Relaxed structures: Co2NiSi6

A uniaxial stress strained Co2NiSi6 along [001]. Positive strain is tensile. Indices refer to the conventional cell of the ordered crystal (Immm). On the cubic axes of the simpler crystal in which Co and Ni aren't told apart, [001] is of the type <110>. The atoms and the rest of the lattice relaxed, so that the only stress is the imposed one.

Co2NiSi6 (Immm), +0.5% uniaxial strain along [001], relaxed in PBEsol (VASP):
{"group": "Immm", "cell": {"a": 3.761, "b": 5.318, "c": 11.353}, "sites": [["Co", "4i", 0, 0, 0.1662], ["Ni", "2c", 0, 0, 0.5], ["Si", "4g", 0, 0.246, 0], ["Si", "8l", 0, 0.2511, 0.3314]]}

Co2NiSi6 (Immm), +1% uniaxial strain along [001], relaxed in PBEsol (VASP):
{"group": "Immm", "cell": {"a": 3.761, "b": 5.302, "c": 11.41}, "sites": [["Co", "4i", 0, 0, 0.1661], ["Ni", "2c", 0, 0, 0.5], ["Si", "4g", 0, 0.2456, 0], ["Si", "8l", 0, 0.2505, 0.3314]]}

Co2NiSi6 (Immm), +1.5% uniaxial strain along [001], relaxed in PBEsol (VASP):
{"group": "Immm", "cell": {"a": 3.762, "b": 5.287, "c": 11.466}, "sites": [["Co", "4i", 0, 0, 0.166], ["Ni", "2c", 0, 0, 0.5], ["Si", "4g", 0, 0.2452, 0], ["Si", "8l", 0, 0.2499, 0.3313]]}

Co2NiSi6 (Immm), +1.5% uniaxial strain along [001], other dimensions held, relaxed in PBEsol (VASP):
{"group": "Immm", "cell": {"a": 3.76, "b": 5.334, "c": 11.466}, "sites": [["Co", "4i", 0, 0, 0.1661], ["Ni", "2c", 0, 0, 0.5], ["Si", "4g", 0, 0.2449, 0], ["Si", "8l", 0, 0.2499, 0.3313]]}
